Relaxed structures: Pb3O4

In Pb3O4, one Pb atom in 12 (6-fold site) was replaced by Cr or Nb. All runs used one cell of 28 atoms, in which the atoms and the lattice relaxed.

Cr substituting for Pb (6-fold site) in Pb3O4 (P42/mbc), 1 in 12, spin-polarized, relaxed in r2SCAN:
{"group": "C222", "cell": {"a": 12.417, "b": 12.482, "c": 6.477}, "sites": [["Cr", "2b", 0, 0.5, 0], ["O", "4e", 0.1526, 0.5, 0], ["O", "4f", 0.172, 0.5, 0.5], ["O", "4g", 0, 0.1725, 0], ["O", "4h", 0, 0.1746, 0.5], ["O", "8l", 0.0139, 0.3939, 0.775], ["O", "8l", 0.1179, 0.0184, 0.2484], ["Pb", "2a", 0, 0, 0], ["Pb", "2c", 0, 0.5, 0.5], ["Pb", "2d", 0, 0, 0.5], ["Pb", "8l", 0.0968, 0.2476, 0.2451], ["Pb", "8l", 0.2348, 0.4031, 0.7593]]}

Cr substituting for Pb (6-fold site) in Pb3O4 (P42/mbc), 1 in 12, spin-polarized, relaxed in PBEsol:
{"group": "C222", "cell": {"a": 12.332, "b": 12.365, "c": 6.511}, "sites": [["Cr", "2b", 0, 0.5, 0], ["O", "4e", 0.1528, 0.5, 0], ["O", "4f", 0.1735, 0.5, 0.5], ["O", "4g", 0, 0.1736, 0], ["O", "4h", 0, 0.1762, 0.5], ["O", "8l", 0.0151, 0.394, 0.7789], ["O", "8l", 0.1188, 0.0208, 0.2483], ["Pb", "2a", 0, 0, 0], ["Pb", "2c", 0, 0.5, 0.5], ["Pb", "2d", 0, 0, 0.5], ["Pb", "8l", 0.0982, 0.2473, 0.2448], ["Pb", "8l", 0.2343, 0.4019, 0.7602]]}

Cr substituting for Pb (6-fold site) in Pb3O4 (P42/mbc), 1 in 12, spin-polarized, relaxed in r2SCAN+rVV10:
{"group": "C222", "cell": {"a": 12.312, "b": 12.366, "c": 6.443}, "sites": [["Cr", "2b", 0, 0.5, 0], ["O", "4e", 0.1535, 0.5, 0], ["O", "4f", 0.1729, 0.5, 0.5], ["O", "4g", 0, 0.1733, 0], ["O", "4h", 0, 0.1756, 0.5], ["O", "8l", 0.0148, 0.393, 0.7751], ["O", "8l", 0.119, 0.0199, 0.2484], ["Pb", "2a", 0, 0, 0], ["Pb", "2c", 0, 0.5, 0.5], ["Pb", "2d", 0, 0, 0.5], ["Pb", "8l", 0.0989, 0.248, 0.2451], ["Pb", "8l", 0.2354, 0.4012, 0.7595]]}

Nb substituting for Pb (6-fold site) in Pb3O4 (P42/mbc), 1 in 12, spin-polarized, relaxed in r2SCAN:
{"group": "C222", "cell": {"a": 12.486, "b": 12.637, "c": 6.648}, "sites": [["Nb", "2c", 0, 0.5, 0.5], ["O", "4e", 0.1732, 0, 0], ["O", "4f", 0.1712, 0, 0.5], ["O", "4g", 0, 0.3209, 0], ["O", "4h", 0, 0.3395, 0.5], ["O", "8l", 0.0202, 0.114, 0.2513], ["O", "8l", 0.1105, 0.4846, 0.7156], ["Pb", "2a", 0, 0, 0], ["Pb", "2b", 0, 0.5, 0], ["Pb", "2d", 0, 0, 0.5], ["Pb", "8l", 0.0935, 0.2586, 0.7457], ["Pb", "8l", 0.2427, 0.0951, 0.2545]]}

Nb substituting for Pb (6-fold site) in Pb3O4 (P42/mbc), 1 in 12, spin-polarized, relaxed in r2SCAN+rVV10:
{"group": "C222", "cell": {"a": 12.362, "b": 12.513, "c": 6.615}, "sites": [["Nb", "2c", 0, 0.5, 0.5], ["O", "4e", 0.1744, 0, 0], ["O", "4f", 0.1722, 0, 0.5], ["O", "4g", 0, 0.32, 0], ["O", "4h", 0, 0.3382, 0.5], ["O", "8l", 0.0216, 0.1149, 0.2512], ["O", "8l", 0.1114, 0.4828, 0.7161], ["Pb", "2a", 0, 0, 0], ["Pb", "2b", 0, 0.5, 0], ["Pb", "2d", 0, 0, 0.5], ["Pb", "8l", 0.0959, 0.2582, 0.7458], ["Pb", "8l", 0.2432, 0.0973, 0.2543]]}
